Relaxed structures: LaYO3

Biaxial strain was applied to LaYO3 in the (0001) plane. Positive strain is tensile. The atoms and the rest of the lattice relaxed, so that the only stress is the imposed one.

LaYO3 (P3m1), -1.2% biaxial strain in the (0001) plane, relaxed in PBE (VASP):
{"group": "P3m1", "cell": {"a": 3.766, "c": 6.128}, "sites": [["La", "1c", "2/3", "1/3", 0.232], ["O", "1a", 0, 0, 0.3692], ["O", "1b", "1/3", "2/3", 0.9987], ["O", "1c", "2/3", "1/3", 0.6629], ["Y", "1a", 0, 0, 0.7371]]}

LaYO3 (P3m1), +1.2% biaxial strain in the (0001) plane, relaxed in PBE (VASP):
{"group": "P3m1", "cell": {"a": 3.858, "c": 5.966}, "sites": [["La", "1c", "2/3", "1/3", 0.2313], ["O", "1a", 0, 0, 0.3654], ["O", "1b", "1/3", "2/3", 0.0008], ["O", "1c", "2/3", "1/3", 0.6661], ["Y", "1a", 0, 0, 0.7363]]}

LaYO3 (P3m1), +2.4% biaxial strain in the (0001) plane, relaxed in PBE (VASP):
{"group": "P3m1", "cell": {"a": 3.904, "c": 5.882}, "sites": [["La", "1c", "2/3", "1/3", 0.231], ["O", "1a", 0, 0, 0.3634], ["O", "1b", "1/3", "2/3", 0.0014], ["O", "1c", "2/3", "1/3", 0.6676], ["Y", "1a", 0, 0, 0.7365]]}

LaYO3 (P3m1), +2.4% biaxial strain in the (0001) plane, relaxed in PBEsol (GPAW):
{"group": "P3m1", "cell": {"a": 3.87, "c": 5.745}, "sites": [["La", "1c", "2/3", "1/3", 0.2295], ["O", "1a", 0, 0, 0.3626], ["O", "1b", "1/3", "2/3", 0.9992], ["O", "1c", "2/3", "1/3", 0.6694], ["Y", "1a", 0, 0, 0.7392]]}

LaYO3 (P3m1), +2.4% biaxial strain in the (0001) plane, other dimensions held, relaxed in PBE (VASP):
{"group": "P3m1", "cell": {"a": 3.904, "c": 6.047}, "sites": [["La", "1c", "2/3", "1/3", 0.2313], ["O", "1a", 0, 0, 0.3659], ["O", "1b", "1/3", "2/3", 0.0046], ["O", "1c", "2/3", "1/3", 0.6661], ["Y", "1a", 0, 0, 0.7321]]}
